Relaxed structures from a DFT study of interstitial B in Si3N4 (P63/m)

They can include metastable forms and reference structures, such as a clean host or a free molecule. Learned potentials proposed many of the starting structures, and made any amorphous part.

A periodic cell (BN48Si36, charge +2, atomic moments summing to 0.6 μB), relaxed in r2SCAN:
85
Lattice="3.8028 -6.5866 5.8122 -7.6055 0 5.8122 -3.8028 -6.5866 -5.8122" pbc="T T T"
N -2.788 -8.736 -2.208
N -6.114 -6.321 -2.231
N -2.374 -4.658 -2.196
Si -3.921 -4.037 -2.082
N -1.002 -11.016 -0.804
Si -3.621 -9.235 -0.776
N -5.196 -8.536 -0.771
N -8.974 -6.789 -0.768
N -1.382 -1.96 -0.764
N -1.385 -6.79 -0.737
Si -6.215 -5.422 -0.74
Si -1.535 -5.067 -0.719
N -4.802 -4.409 -0.708
Si -0.122 -10.628 0.57
N -3.789 -2.159 0.64
N -7.606 -8.778 0.699
N -2.848 -8.718 0.685
Si -6.026 -8.094 0.688
Si -8.973 -7.735 0.691
Si -1.483 -7.691 0.721
N -6.188 -6.37 0.698
N -2.403 -4.579 0.698
Si -3.985 -3.877 0.734
Si -2.192 -1.484 0.699
N -0.023 -8.828 0.816
Si -2.452 -11.965 2.149
Si -5.39 -11.638 2.137
N -3.798 -10.932 2.148
Si 1.382 -5.404 2.143
N -7.577 -4.381 2.149
Si 0.223 -2.638 2.142
N -1.368 -1.951 2.14
N -0.966 -10.779 2.151
Si -3.64 -9.212 2.151
B -0.627 -9.205 2.153
N -5.216 -8.545 2.151
N -8.986 -6.799 2.157
N -1.408 -6.725 2.154
Si -6.191 -5.422 2.152
Si -9.134 -5.092 2.151
Si -1.573 -4.994 2.161
N -4.805 -4.381 2.16
N 0.021 -4.353 2.15
Si -7.369 -2.67 2.153
N -0.02 -8.823 3.491
N -6.212 -11.194 3.597
Si -7.794 -10.492 3.561
N -2.853 -8.706 3.62
Si -6.027 -8.089 3.606
Si 1.651 -8.069 3.597
Si -8.986 -7.739 3.615
Si -1.481 -7.68 3.593
N -6.181 -6.369 3.605
N 1.39 -6.376 3.595
N -2.414 -4.577 3.609
Si -3.998 -3.881 3.611
N -3.79 -2.164 3.578
N -6.585 -2.145 3.599
Si -2.2 -1.488 3.586
Si -5.174 -1.139 3.589
N -7.609 -8.78 3.658
Si -5.348 -11.668 5.021
N -1.392 -6.771 5.048
Si -6.2 -5.414 5.048
Si 1.368 -5.414 5.041
N -3.78 -10.962 5.05
Si -3.613 -9.246 5.074
N -5.215 -8.574 5.07
Si -1.586 -5.039 5.054
N -7.577 -4.371 5.06
N -4.807 -4.394 5.052
N 0.007 -4.369 5.055
Si -7.38 -2.654 5.054
N -6.181 -11.25 6.499
N -2.787 -8.735 6.509
Si -5.964 -8.066 6.518
Si -1.381 -7.719 6.501
N -6.201 -6.372 6.509
N 1.482 -6.323 6.522
N -2.416 -4.6 6.504
Si -4.001 -3.902 6.498
N -6.589 -2.136 6.5
N -4.809 -4.409 7.947
N -5.178 -8.57 7.962
N -1.377 -6.769 7.951
